Relaxed structures: KBaMo6Te6

In KBaMo6Te6, every Te atom was replaced by S or Se. Each began in the structure of KBaMo6Te6, and the atoms and the lattice relaxed within its symmetry.

KBaMo6Te6 (P-6), relaxed in PBEsol (our DFT code):
{"group": "P-6", "cell": {"a": 9.486, "c": 4.556}, "sites": [["Ba", "1d", "1/3", "2/3", 0.5], ["K", "1a", 0, 0, 0], ["Mo", "3j", 0.4934, 0.1909, 0], ["Mo", "3k", 0.5237, 0.3649, 0.5], ["Te", "3j", 0.0386, 0.6402, 0], ["Te", "3k", 0.2965, 0.0267, 0.5]]}

KBaMo6Te6 (P-6), relaxed in optPBE-vdW (VASP):
{"group": "P-6", "cell": {"a": 9.721, "c": 4.623}, "sites": [["Ba", "1d", "1/3", "2/3", 0.5], ["K", "1a", 0, 0, 0], ["Mo", "3j", 0.4964, 0.1933, 0], ["Mo", "3k", 0.5264, 0.3643, 0.5], ["Te", "3j", 0.0378, 0.6397, 0], ["Te", "3k", 0.2974, 0.028, 0.5]]}

KBaMo6Te6 (P-6), relaxed in HSE06 (our DFT code):
{"group": "P-6", "cell": {"a": 9.674, "c": 4.576}, "sites": [["Ba", "1d", "1/3", "2/3", 0.5], ["K", "1a", 0, 0, 0], ["Mo", "3j", 0.4986, 0.1952, 0], ["Mo", "3k", 0.5281, 0.3638, 0.5], ["Te", "3j", 0.0336, 0.6353, 0], ["Te", "3k", 0.3024, 0.0316, 0.5]]}

KBaMo6S6 (P-6), relaxed in PBEsol (our DFT code):
{"group": "P-6", "cell": {"a": 8.583, "c": 4.392}, "sites": [["Ba", "1d", "1/3", "2/3", 0.5], ["K", "1a", 0, 0, 0], ["Mo", "3j", 0.4741, 0.1752, 0], ["Mo", "3k", 0.5075, 0.3667, 0.5], ["S", "3j", 0.0312, 0.6277, 0], ["S", "3k", 0.3056, 0.0351, 0.5]]}

KBaMo6S6 (P-6), relaxed in optPBE-vdW (VASP):
{"group": "P-6", "cell": {"a": 8.748, "c": 4.457}, "sites": [["Ba", "1d", "1/3", "2/3", 0.5], ["K", "1a", 0, 0, 0], ["Mo", "3j", 0.4764, 0.1779, 0], ["Mo", "3k", 0.5103, 0.3672, 0.5], ["S", "3j", 0.0329, 0.6276, 0], ["S", "3k", 0.3037, 0.0359, 0.5]]}

KBaMo6S6 (P-6), relaxed in r2SCAN+SOC (our DFT code):
{"group": "P-6", "cell": {"a": 8.742, "c": 4.424}, "sites": [["Ba", "1d", "1/3", "2/3", 0.5], ["K", "1a", 0, 0, 0], ["Mo", "3j", 0.4782, 0.1797, 0], ["Mo", "3k", 0.512, 0.367, 0.5], ["S", "3j", 0.0306, 0.6252, 0], ["S", "3k", 0.3065, 0.0379, 0.5]]}

KBaMo6S6 (P-6), relaxed in HSE06 (our DFT code):
{"group": "P-6", "cell": {"a": 8.747, "c": 4.404}, "sites": [["Ba", "1d", "1/3", "2/3", 0.5], ["K", "1a", 0, 0, 0], ["Mo", "3j", 0.4795, 0.1819, 0], ["Mo", "3k", 0.5138, 0.3677, 0.5], ["S", "3j", 0.0284, 0.6212, 0], ["S", "3k", 0.3092, 0.041, 0.5]]}

KBaMo6Se6 (P-6), relaxed in PBEsol (our DFT code):
{"group": "P-6", "cell": {"a": 8.895, "c": 4.461}, "sites": [["Ba", "1d", "1/3", "2/3", 0.5], ["K", "1a", 0, 0, 0], ["Mo", "3j", 0.4815, 0.1813, 0], ["Mo", "3k", 0.514, 0.3663, 0.5], ["Se", "3j", 0.0372, 0.6354, 0], ["Se", "3k", 0.2985, 0.0298, 0.5]]}

KBaMo6Se6 (P-6), relaxed in optPBE-vdW (VASP):
{"group": "P-6", "cell": {"a": 9.098, "c": 4.529}, "sites": [["Ba", "1d", "1/3", "2/3", 0.5], ["K", "1a", 0, 0, 0], ["Mo", "3j", 0.4844, 0.1841, 0], ["Mo", "3k", 0.5169, 0.3664, 0.5], ["Se", "3j", 0.0378, 0.6351, 0], ["Se", "3k", 0.2979, 0.0308, 0.5]]}

KBaMo6Se6 (P-6), relaxed in r2SCAN+SOC (our DFT code):
{"group": "P-6", "cell": {"a": 9.076, "c": 4.495}, "sites": [["Ba", "1d", "1/3", "2/3", 0.5], ["K", "1a", 0, 0, 0], ["Mo", "3j", 0.4857, 0.1856, 0], ["Mo", "3k", 0.5183, 0.3664, 0.5], ["Se", "3j", 0.0354, 0.6319, 0], ["Se", "3k", 0.3008, 0.0335, 0.5]]}

KBaMo6Se6 (P-6), relaxed in HSE06 (our DFT code):
{"group": "P-6", "cell": {"a": 9.072, "c": 4.476}, "sites": [["Ba", "1d", "1/3", "2/3", 0.5], ["K", "1a", 0, 0, 0], ["Mo", "3j", 0.4869, 0.187, 0], ["Mo", "3k", 0.5195, 0.3664, 0.5], ["Se", "3j", 0.0331, 0.6292, 0], ["Se", "3k", 0.3036, 0.0356, 0.5]]}

KBaMo6Se6 (P-6), held on the lattice of KBaMo6Te6, relaxed in r2SCAN (our DFT code):
{"group": "P-6", "cell": {"a": 9.71, "c": 4.595}, "sites": [["Ba", "1d", "1/3", "2/3", 0.5], ["K", "1a", 0, 0, 0], ["Mo", "3j", 0.4932, 0.2057, 0], ["Mo", "3k", 0.538, 0.3786, 0.5], ["Se", "3j", 0.0232, 0.5918, 0], ["Se", "3k", 0.3165, 0.0724, 0.5]]}

KBaMo6Se6 (P-6), held on the lattice of KBaMo6Te6, relaxed in PBEsol (our DFT code):
{"group": "P-6", "cell": {"a": 9.486, "c": 4.555}, "sites": [["Ba", "1d", "1/3", "2/3", 0.5], ["K", "1a", 0, 0, 0], ["Mo", "3j", 0.4887, 0.201, 0], ["Mo", "3k", 0.5326, 0.3783, 0.5], ["Se", "3j", 0.0246, 0.5961, 0], ["Se", "3k", 0.314, 0.0665, 0.5]]}

KBaMo6Se6 (P-6), held on the lattice of KBaMo6Te6, relaxed in optPBE-vdW (VASP):
{"group": "P-6", "cell": {"a": 9.721, "c": 4.623}, "sites": [["Ba", "1d", "1/3", "2/3", 0.5], ["K", "1a", 0, 0, 0], ["Mo", "3j", 0.4936, 0.1994, 0], ["Mo", "3k", 0.5317, 0.3719, 0.5], ["Se", "3j", 0.023, 0.6048, 0], ["Se", "3k", 0.3165, 0.0587, 0.5]]}

KBaMo6Se6 (P-6), held on the lattice of KBaMo6Te6, relaxed in r2SCAN+SOC (our DFT code):
{"group": "P-6", "cell": {"a": 9.709, "c": 4.596}, "sites": [["Ba", "1d", "1/3", "2/3", 0.5], ["K", "1a", 0, 0, 0], ["Mo", "3j", 0.4931, 0.2057, 0], ["Mo", "3k", 0.5379, 0.3786, 0.5], ["Se", "3j", 0.0233, 0.5919, 0], ["Se", "3k", 0.3165, 0.0723, 0.5]]}

KBaMo6Se6 (P-6), held on the lattice of KBaMo6Te6, relaxed in HSE06 (our DFT code):
{"group": "P-6", "cell": {"a": 9.674, "c": 4.576}, "sites": [["Ba", "1d", "1/3", "2/3", 0.5], ["K", "1a", 0, 0, 0], ["Mo", "3j", 0.4924, 0.2103, 0], ["Mo", "3k", 0.5425, 0.3839, 0.5], ["Se", "3j", 0.0233, 0.5821, 0], ["Se", "3k", 0.3158, 0.0824, 0.5]]}
